Relaxed structures: ThB2C

In ThB2C, one B atom in 12 was replaced by N, O or P. All runs used one cell of 24 atoms, in which the atoms and the lattice relaxed.

ThB2C (R-3m), relaxed in r2SCAN+D3(BJ):
{"group": "R-3m", "cell": {"a": 6.678, "c": 11.447}, "sites": [["B", "18g", 0, 0.2764, 0.5], ["C", "9d", 0, 0.5, 0.5], ["Th", "3a", 0, 0, 0], ["Th", "6c", 0, 0, 0.3157]]}

N substituting for B in ThB2C (R-3m), 1 in 12, relaxed in r2SCAN:
24
Lattice="-3.31 -5.733 0 6.6122 0.0044 -0.0243 -3.3358 -1.8961 7.7667" pbc="T T T"
Th 3.329 -5.617 -0.002
Th -0.025 -3.818 0.239
B -0.895 -6.022 1.921
B 0.921 -6.02 1.923
C 1.667 -4.728 1.923
B 2.413 -3.437 1.923
C 0.014 -1.855 1.876
B 1.505 -1.863 1.914
C -1.63 -4.728 1.995
B -2.383 -3.44 1.957
B -1.475 -1.866 1.95
Th -3.311 -5.743 3.632
Th 0.067 -3.733 3.849
Th 3.319 -1.846 4.069
B 1.431 -5.773 5.788
B -1.595 -5.746 5.848
C -0.098 -5.614 5.759
N -2.53 -4.333 5.819
B 2.391 -4.225 5.766
C -1.798 -3.065 5.819
B -1.014 -1.707 5.819
B 0.854 -1.618 5.826
C 1.757 -2.863 5.855
Th 0.002 -3.753 7.545

N substituting for B in ThB2C (R-3m), 1 in 12, relaxed in PBEsol:
24
Lattice="-3.2835 -5.6872 0 6.5606 0.0037 -0.0225 -3.3077 -1.8817 7.6898" pbc="T T T"
Th 3.298 -5.577 0
Th -0.024 -3.788 0.234
B -0.885 -5.983 1.9
B 0.912 -5.979 1.906
C 1.655 -4.691 1.906
B -2.368 -3.408 1.94
B 2.398 -3.404 1.906
B -1.471 -1.853 1.934
B 1.501 -1.85 1.893
C 0.014 -1.845 1.865
C -1.62 -4.693 1.968
Th -3.284 -5.698 3.6
Th 0.066 -3.711 3.811
Th 3.287 -1.826 4.027
B 1.429 -5.729 5.73
C -0.093 -5.569 5.711
B 2.393 -4.195 5.715
B -1.593 -5.686 5.786
N -2.506 -4.294 5.762
C -1.784 -3.044 5.762
C 1.745 -2.838 5.79
B -1.005 -1.695 5.762
B 0.845 -1.6 5.771
Th 0.013 -3.727 7.474

N substituting for B in ThB2C (R-3m), 1 in 12, relaxed in r2SCAN+D3(BJ):
24
Lattice="-3.2995 -5.7148 0 6.5909 0.0046 -0.0246 -3.3256 -1.8899 7.7366" pbc="T T T"
Th 3.319 -5.6 -0.003
Th -0.025 -3.806 0.235
B -0.892 -6.005 1.913
B 0.917 -6.003 1.916
C 1.661 -4.714 1.916
B -2.377 -3.429 1.95
B 2.405 -3.425 1.916
B -1.472 -1.86 1.943
B 1.501 -1.858 1.906
C 0.013 -1.849 1.868
C -1.625 -4.713 1.988
Th -3.3 -5.725 3.621
Th 0.065 -3.721 3.834
Th 3.307 -1.841 4.052
C -0.098 -5.596 5.735
B 2.384 -4.212 5.742
B 1.428 -5.755 5.764
B -1.592 -5.726 5.826
N -2.522 -4.318 5.796
C -1.791 -3.053 5.796
C 1.75 -2.853 5.833
B -1.009 -1.698 5.796
B 0.85 -1.611 5.804
Th 0 -3.742 7.516

O substituting for B in ThB2C (R-3m), 1 in 12, relaxed in r2SCAN:
24
Lattice="-3.3629 -5.8239 0.0445 6.7409 -0.0086 -0.0234 -3.3948 -1.9819 7.7422" pbc="T T T"
Th -3.312 -5.825 0.139
Th -0.003 -3.876 0.279
B -2.441 -3.516 1.913
B -0.931 -6.114 2.022
B 0.94 -6.129 2.022
C -1.687 -4.807 2.006
C 1.691 -4.826 2.017
B 2.438 -3.529 1.982
B -1.506 -1.907 1.989
C -0.002 -1.91 2.007
B 1.499 -1.91 2.004
Th -3.343 -5.77 3.783
Th -0.012 -3.829 3.862
Th 3.395 -1.948 4.089
O -2.184 -3.854 4.79
C 1.603 -3.009 5.828
B -0.984 -1.687 5.838
B 1.467 -5.963 5.877
C -0.044 -5.926 5.875
B 2.035 -4.359 5.866
B 0.834 -1.707 5.854
B -1.428 -6.226 6.041
C -1.843 -3.066 5.987
Th -0.083 -3.882 7.611

O substituting for B in ThB2C (R-3m), 1 in 12, relaxed in PBEsol:
24
Lattice="-3.3333 -5.7707 0.0366 6.684 -0.01 -0.0192 -3.3612 -1.9562 7.6531" pbc="T T T"
Th -3.289 -5.762 0.13
Th -0.002 -3.831 0.27
B -2.421 -3.473 1.896
B -0.915 -6.064 1.99
B 0.931 -6.078 1.995
C -1.669 -4.762 1.978
C 1.681 -4.78 1.986
B 2.425 -3.484 1.957
B -1.497 -1.887 1.97
C 0.003 -1.892 1.98
B 1.499 -1.89 1.977
Th -3.315 -5.719 3.73
Th -0.003 -3.794 3.821
Th 3.361 -1.919 4.044
O -2.182 -3.837 4.744
B 1.464 -5.913 5.818
C -0.045 -5.843 5.805
B 2.054 -4.32 5.797
C 1.617 -2.966 5.77
B -0.984 -1.686 5.776
B 0.817 -1.685 5.794
B -1.433 -6.145 5.946
C -1.831 -3.064 5.906
Th -0.061 -3.837 7.521

O substituting for B in ThB2C (R-3m), 1 in 12, relaxed in r2SCAN+D3(BJ):
24
Lattice="-3.3512 -5.8028 0.0409 6.7193 -0.0097 -0.0218 -3.3819 -1.9709 7.7108" pbc="T T T"
Th -3.302 -5.802 0.135
Th -0.001 -3.857 0.272
B -2.433 -3.501 1.904
B -0.925 -6.093 2.011
B 0.937 -6.109 2.011
C -1.679 -4.789 1.995
C 1.686 -4.808 2.008
B 2.433 -3.513 1.973
B -1.502 -1.9 1.98
C -0.001 -1.903 1.998
B 1.498 -1.902 1.996
Th -3.332 -5.749 3.765
Th -0.009 -3.816 3.847
Th 3.383 -1.94 4.073
O -2.179 -3.845 4.774
C -0.043 -5.897 5.846
B 2.037 -4.342 5.843
C 1.604 -2.994 5.804
B -0.981 -1.68 5.816
B 0.831 -1.698 5.831
B 1.466 -5.941 5.853
B -1.425 -6.197 6.013
C -1.84 -3.056 5.965
Th -0.078 -3.865 7.579

P substituting for B in ThB2C (R-3m), 1 in 12, relaxed in r2SCAN:
24
Lattice="-3.3894 -5.8706 0 6.7449 0.0196 0.0005 -3.3775 -1.9637 7.736" pbc="T T T"
Th 3.358 -5.826 0.012
Th -0.021 -3.926 0.276
B -0.95 -6.193 1.936
B 0.919 -6.184 1.934
C -1.706 -4.891 1.942
C 1.675 -4.875 1.934
B -2.455 -3.584 1.921
B 2.431 -3.566 1.934
B -1.51 -1.956 1.932
C -0.004 -1.96 1.926
B 1.502 -1.955 1.947
Th -3.401 -5.889 3.592
Th 0.009 -3.893 3.857
Th 3.374 -1.924 4.057
B -1.479 -6.006 5.829
C 0.003 -5.877 5.808
B 1.51 -5.866 5.791
P -2.483 -4.302 5.802
B 2.283 -4.265 5.776
C 1.655 -2.917 5.797
C -1.639 -2.839 5.802
B 0.911 -1.606 5.814
B -0.883 -1.53 5.802
Th 0.003 -3.892 7.548

P substituting for B in ThB2C (R-3m), 1 in 12, relaxed in PBEsol:
24
Lattice="-3.367 -5.8319 0 6.6985 0.0205 -0.0005 -3.3558 -1.9505 7.6417" pbc="T T T"
Th 3.329 -5.791 0.015
Th -0.023 -3.898 0.267
B -0.942 -6.16 1.91
B 0.906 -6.151 1.91
C -1.696 -4.86 1.916
C 1.661 -4.844 1.91
B -2.443 -3.554 1.9
B 2.416 -3.537 1.91
B -1.509 -1.945 1.911
C -0.006 -1.948 1.905
B 1.498 -1.942 1.92
Th -3.377 -5.85 3.554
Th 0.007 -3.873 3.805
Th 3.346 -1.913 4.006
C 0.003 -5.834 5.736
B 1.502 -5.824 5.716
P -2.467 -4.271 5.731
B 2.271 -4.237 5.703
C 1.643 -2.893 5.725
C -1.624 -2.812 5.731
B 0.903 -1.59 5.746
B -0.875 -1.514 5.731
B -1.474 -5.963 5.759
Th 0.001 -3.869 7.456

P substituting for B in ThB2C (R-3m), 1 in 12, relaxed in r2SCAN+D3(BJ):
24
Lattice="-3.3788 -5.8523 0 6.7229 0.0201 0.0007 -3.3665 -1.9579 7.7034" pbc="T T T"
Th 3.346 -5.808 0.013
Th -0.022 -3.914 0.272
B -0.947 -6.175 1.928
B 0.914 -6.167 1.926
C -1.701 -4.876 1.934
C 1.669 -4.86 1.926
B -2.448 -3.571 1.913
B 2.423 -3.553 1.926
B -1.507 -1.95 1.924
C -0.004 -1.954 1.918
B 1.499 -1.949 1.939
Th -3.39 -5.871 3.58
Th 0.009 -3.882 3.84
Th 3.363 -1.918 4.038
B -1.476 -5.986 5.805
C 0.002 -5.857 5.784
B 1.506 -5.847 5.766
P -2.475 -4.288 5.778
B 2.278 -4.252 5.752
C 1.65 -2.907 5.772
C -1.633 -2.829 5.778
B 0.907 -1.6 5.79
B -0.879 -1.523 5.778
Th 0.002 -3.88 7.518
